Relaxed structures: Pd2GeSi

Films of Pd2GeSi with (100) faces were cut to different thicknesses. Each has the bulk's composition, and bare surfaces. Indices refer to the conventional cell of the ordered crystal (Pmn21). The in-plane lattice was held at the bulk's, and all atoms relaxed.

The (100) surface of Pd2GeSi (Pmn21), 5.2 Å film, relaxed in PBE (VASP):
12
Lattice="5.8228 0 0 0 6.2733 0 0 0 16.483" pbc="T T F"
Ge 3.312 5.929 6.571
Pd 1.347 1.219 6.665
Pd 4.361 1.931 6.694
Si 0.402 3.428 6.71
Si 5.459 0.438 8.241
Ge 2.566 2.725 8.241
Pd 4.465 4.379 8.241
Pd 1.424 5.081 8.241
Pd 1.347 1.219 9.818
Pd 4.361 1.931 9.789
Si 0.402 3.428 9.773
Ge 3.312 5.929 9.912

The (100) surface of Pd2GeSi (Pmn21), 7.0 Å film, relaxed in PBE (VASP):
16
Lattice="5.8228 0 0 0 6.2733 0 0 0 18.2245" pbc="T T F"
Ge 3.315 5.874 6.513
Pd 1.383 1.227 6.714
Pd 4.366 1.936 6.714
Si 0.403 3.435 6.76
Si 5.441 0.426 8.179
Ge 2.58 2.745 8.245
Pd 1.427 5.071 8.246
Pd 4.48 4.379 8.289
Pd 1.343 1.242 9.935
Pd 4.395 1.934 9.979
Si 0.382 3.563 10.046
Ge 3.242 5.881 9.979
Si 5.42 0.298 11.465
Pd 4.44 4.364 11.511
Pd 1.457 5.073 11.511
Ge 2.507 2.738 11.711
